Relaxed structures: YCuAs2

In YCuAs2, every Cu atom was replaced by Mn, Ag or Au. Each began in the structure of YCuAs2, and the atoms and the lattice relaxed within its symmetry.

YCuAs2 (P4/nmm), relaxed in revTPSS (VASP):
{"group": "P4/nmm", "origin": 2, "cell": {"a": 3.879, "c": 9.71}, "sites": [["As", "2a", 0.25, 0.75, 0], ["As", "2c", 0.25, 0.25, 0.3403], ["Cu", "2b", 0.25, 0.75, 0.5], ["Y", "2c", 0.25, 0.25, 0.7614]]}

YAgAs2 (P4/nmm), relaxed in PBE (VASP):
{"group": "P4/nmm", "origin": 2, "cell": {"a": 3.995, "c": 10.367}, "sites": [["Ag", "2b", 0.25, 0.75, 0.5], ["As", "2a", 0.25, 0.75, 0], ["As", "2c", 0.25, 0.25, 0.312], ["Y", "2c", 0.25, 0.25, 0.7742]]}

YAuAs2 (P4/nmm), relaxed in revTPSS (VASP):
{"group": "P4/nmm", "origin": 2, "cell": {"a": 4.008, "c": 9.909}, "sites": [["As", "2a", 0.25, 0.75, 0], ["As", "2c", 0.25, 0.25, 0.3072], ["Au", "2b", 0.25, 0.75, 0.5], ["Y", "2c", 0.25, 0.25, 0.7666]]}

YAuAs2 (P4/nmm), held on the lattice of YCuAs2, relaxed in PBE (VASP):
{"group": "P4/nmm", "origin": 2, "cell": {"a": 3.917, "c": 9.884}, "sites": [["As", "2a", 0.25, 0.75, 0], ["As", "2c", 0.25, 0.25, 0.3012], ["Au", "2b", 0.25, 0.75, 0.5], ["Y", "2c", 0.25, 0.25, 0.7702]]}
